Relaxed structures: GeSi2

One point defect at a time was put into GeSi2: Si vacancy (site 3 of 4); Si-on-Ge antisite (next to 4 Si); Ge vacancy (next to 2 Ge and 2 Si). The perfect cell has 48 atoms. Its lattice was held, and the atoms relaxed.

GeSi2 (P21/m), relaxed in PBEsol:
{"group": "P2_1/m", "cell": {"a": 5.49, "b": 3.897, "c": 11.695, "beta": 90.0}, "sites": [["Ge", "2e", 0.3678, 0.25, 0.5006], ["Ge", "2e", 0.3785, 0.25, 0.1653], ["Si", "2e", 0.1209, 0.25, 0.6699], ["Si", "2e", 0.1215, 0.25, 0.3315], ["Si", "2e", 0.1218, 0.25, 0.9987], ["Si", "2e", 0.3677, 0.25, 0.8341]]}

A neutral Si vacancy (site 3 of 4) in GeSi2 (P21/m), 48-atom cell, relaxed in PBEsol:
47
Lattice="-5.4901 7.7933 -0.0001 -5.4901 -7.7933 -0.0001 -5.4899 0 11.6944" pbc="T T T"
Si -4.851 -0.946 0.047
Si -4.851 6.791 0.047
Si -6.246 1.015 0.065
Si -6.246 4.83 0.065
Si -4.788 -4.871 0.303
Ge -7.524 -2.911 1.934
Si -3.435 -1.003 1.935
Si -8.925 -0.946 1.935
Ge -2.034 0.963 1.934
Si -3.447 2.922 1.921
Ge -7.772 1.177 2.021
Ge -7.772 4.667 2.021
Si -9.738 2.922 2.848
Si -5.916 -3.086 3.722
Si -11.406 1.138 3.722
Si -10.31 -0.965 3.813
Si -4.82 -0.983 3.813
Si -6.18 0.975 3.835
Si -6.18 4.87 3.835
Si -4.816 2.922 3.853
Ge -9.049 2.922 5.507
Ge -7.363 -2.979 5.728
Ge -12.853 1.03 5.727
Ge -8.915 -4.871 5.84
Ge -8.883 -1.007 5.762
Ge -3.393 -0.941 5.762
Ge -7.505 1.025 5.821
Ge -7.505 4.82 5.821
Si -10.257 2.922 7.67
Si -11.632 -2.931 7.814
Si -6.123 -2.927 7.796
Si -10.26 -0.99 7.763
Si -4.769 -0.959 7.763
Si -11.613 0.978 7.796
Si -6.142 0.982 7.814
Si -10.27 -4.871 7.869
Si -12.983 -2.926 9.739
Si -7.492 0.978 9.739
Ge -8.904 2.922 9.701
Si -7.495 -2.924 9.757
Ge -14.409 -0.98 9.767
Ge -8.919 -0.968 9.767
Si -12.985 0.976 9.757
Ge -8.912 -4.871 9.916
Si -11.633 -6.799 11.676
Si -11.633 -2.943 11.676
Si -10.325 2.922 11.688

A neutral Si-on-Ge antisite (next to 4 Si) in GeSi2 (P21/m), 48-atom cell, relaxed in PBEsol:
48
Lattice="-5.4901 7.7933 -0.0001 -5.4901 -7.7933 -0.0001 -5.4899 0 11.6944" pbc="T T T"
Si -4.821 -4.871 0.02
Si -4.827 -0.979 0.012
Si -4.827 6.824 0.012
Ge -7.57 -2.921 1.933
Si -8.961 -0.97 1.934
Si -3.471 -0.978 1.934
Ge -7.564 0.978 1.929
Ge -2.08 0.973 1.933
Si -8.96 2.922 1.945
Si -3.471 2.922 1.931
Ge -7.564 4.867 1.929
Si -6.158 -2.922 3.877
Si -10.312 -0.974 3.86
Si -4.822 -0.974 3.86
Si -11.648 0.973 3.877
Si -6.158 0.973 3.875
Si -10.317 2.922 3.865
Si -4.827 2.922 3.852
Si -6.158 4.872 3.875
Ge -8.96 -4.871 5.833
Ge -8.96 -0.979 5.845
Ge -3.47 -0.969 5.845
Ge -8.961 2.922 5.848
Ge -7.504 -2.926 5.859
Ge -12.994 0.978 5.859
Ge -7.51 0.973 5.855
Ge -7.51 4.872 5.855
Si -10.311 -4.871 7.815
Si -11.651 -2.928 7.839
Si -6.147 -2.926 7.841
Si -10.318 -0.978 7.822
Si -4.827 -0.97 7.822
Si -11.637 0.978 7.84
Si -6.161 0.979 7.839
Si -10.289 2.922 7.849
Ge -8.901 -4.871 9.762
Si -13.02 -2.952 9.754
Si -7.509 -2.917 9.754
Ge -14.393 -0.982 9.761
Ge -8.903 -0.966 9.761
Si -12.999 0.969 9.754
Si -7.53 1.004 9.754
Si -8.901 2.922 9.763
Si -11.657 -6.813 11.674
Si -11.657 -2.928 11.674
Si -11.643 0.977 11.673
Si -10.29 2.922 11.68
Si -11.643 4.868 11.673

A neutral Si-on-Ge antisite (next to 4 Si) in GeSi2 (P21/m), 48-atom cell, relaxed in r2SCAN:
48
Lattice="-5.5017 7.8011 -0.0001 -5.5017 -7.8011 -0.0001 -5.5015 0 11.7048" pbc="T T T"
Si -4.831 -4.876 0.017
Si -4.834 -0.977 0.013
Si -4.834 6.828 0.013
Ge -7.585 -2.924 1.936
Si -8.977 -0.971 1.939
Si -3.475 -0.979 1.939
Ge -7.58 0.978 1.933
Ge -2.083 0.974 1.936
Si -8.977 2.925 1.945
Si -3.476 2.925 1.935
Ge -7.58 4.873 1.933
Si -6.171 -2.924 3.882
Si -10.333 -0.975 3.866
Si -4.831 -0.975 3.866
Si -11.673 0.973 3.882
Si -6.171 0.973 3.88
Si -10.337 2.925 3.872
Si -4.836 2.925 3.861
Si -6.171 4.877 3.88
Ge -8.977 -4.876 5.842
Ge -8.977 -0.979 5.849
Ge -3.475 -0.971 5.849
Ge -7.523 -2.928 5.862
Ge -13.025 0.978 5.862
Ge -7.528 0.974 5.859
Ge -8.977 2.925 5.854
Ge -7.528 4.876 5.859
Si -10.333 -4.876 7.821
Si -11.677 -2.931 7.842
Si -6.163 -2.929 7.843
Si -10.338 -0.979 7.826
Si -4.836 -0.971 7.826
Si -11.664 0.979 7.843
Si -6.175 0.981 7.842
Si -10.314 2.925 7.851
Ge -8.921 -4.876 9.768
Si -13.049 -2.953 9.764
Si -7.528 -2.921 9.762
Ge -14.425 -0.982 9.769
Ge -8.923 -0.968 9.769
Si -13.03 0.971 9.762
Si -7.548 1.003 9.764
Si -8.921 2.925 9.765
Si -11.68 -6.823 11.686
Si -11.68 -2.929 11.686
Si -11.67 0.979 11.684
Si -10.309 2.925 11.691
Si -11.67 4.872 11.684

A neutral Ge vacancy (next to 2 Ge and 2 Si) in GeSi2 (P21/m), 48-atom cell, spin-polarized, relaxed in PBEsol:
47
Lattice="-5.4901 7.7933 -0.0001 -5.4901 -7.7933 -0.0001 -5.4899 0 11.6944" pbc="T T T"
Si -4.821 -4.876 0.016
Si -4.821 -0.972 0.013
Si -4.821 2.921 0.013
Si -4.821 6.824 0.016
Si -6.169 0.974 0.089
Si -3.486 -0.964 1.946
Ge -2.093 0.974 1.853
Si -3.486 2.912 1.946
Ge -7.573 -2.921 1.964
Si -8.972 -0.956 1.983
Si -8.972 2.905 1.983
Ge -7.573 4.869 1.964
Ge -7.532 0.974 2.156
Si -11.686 0.974 3.831
Si -6.142 -2.897 3.913
Si -10.324 -0.947 3.912
Si -4.828 -0.944 3.904
Si -10.324 2.895 3.912
Si -4.828 2.892 3.904
Si -6.142 4.845 3.913
Si -6.201 0.974 4.289
Ge -8.915 -4.755 5.839
Ge -8.882 -0.516 5.834
Ge -8.882 2.464 5.834
Ge -8.915 6.703 5.839
Ge -7.528 -2.691 5.856
Ge -13.013 0.974 5.853
Ge -7.528 4.639 5.856
Si -6.183 0.974 7.449
Si -10.308 -4.896 7.78
Si -11.627 -2.948 7.8
Si -6.136 -2.897 7.8
Si -10.317 -0.946 7.759
Si -4.818 -0.949 7.78
Si -10.317 2.894 7.759
Si -11.681 0.974 7.874
Si -7.476 0.974 9.528
Si -12.996 -2.927 9.728
Si -7.506 -2.918 9.728
Ge -8.911 -0.957 9.714
Ge -8.911 2.905 9.714
Ge -8.91 -4.875 9.76
Ge -14.4 -0.97 9.76
Si -13.014 0.974 9.826
Si -6.17 0.974 11.561
Si -11.664 -2.924 11.681
Si -11.664 4.872 11.681
